Relaxed structures: BaNi2PAs

A uniaxial stress strained BaNi2PAs along [110]. Positive strain is tensile. The atoms and the rest of the lattice relaxed, so that the only stress is the imposed one.

BaNi2PAs (P4mm), -1.6% uniaxial strain along [110], spin-polarized, relaxed in PBE (VASP):
{"group": "Cmm2", "cell": {"a": 5.519, "b": 5.643, "c": 6.23}, "sites": [["As", "2b", 0, 0.5, 0.2872], ["Ba", "2a", 0, 0, 0.9862], ["Ni", "4c", 0.25, 0.25, 0.5148], ["P", "2b", 0, 0.5, 0.6968]]}

BaNi2PAs (P4mm), -0.8% uniaxial strain along [110], spin-polarized, relaxed in PBE (VASP):
{"group": "Cmm2", "cell": {"a": 5.564, "b": 5.627, "c": 6.208}, "sites": [["As", "2b", 0, 0.5, 0.2869], ["Ba", "2a", 0, 0, 0.9867], ["Ni", "4c", 0.25, 0.25, 0.5149], ["P", "2b", 0, 0.5, 0.6967]]}

BaNi2PAs (P4mm), +0.8% uniaxial strain along [110], spin-polarized, relaxed in PBE (VASP):
{"group": "Cmm2", "cell": {"a": 5.588, "b": 5.653, "c": 6.175}, "sites": [["As", "2b", 0, 0.5, 0.7134], ["Ba", "2a", 0, 0, 0.0129], ["Ni", "4c", 0.25, 0.25, 0.485], ["P", "2b", 0, 0.5, 0.3036]]}

BaNi2PAs (P4mm), +1.6% uniaxial strain along [110], spin-polarized, relaxed in PBE (VASP):
{"group": "Cmm2", "cell": {"a": 5.57, "b": 5.698, "c": 6.159}, "sites": [["As", "2b", 0, 0.5, 0.7135], ["Ba", "2a", 0, 0, 0.0127], ["Ni", "4c", 0.25, 0.25, 0.485], ["P", "2b", 0, 0.5, 0.3039]]}

BaNi2PAs (P4mm), +1.6% uniaxial strain along [110], other dimensions held, spin-polarized, relaxed in PBE (VASP):
{"group": "Cmm2", "cell": {"a": 5.608, "b": 5.698, "c": 6.19}, "sites": [["As", "2b", 0, 0.5, 0.7125], ["Ba", "2a", 0, 0, 0.013], ["Ni", "4c", 0.25, 0.25, 0.4848], ["P", "2b", 0, 0.5, 0.305]]}
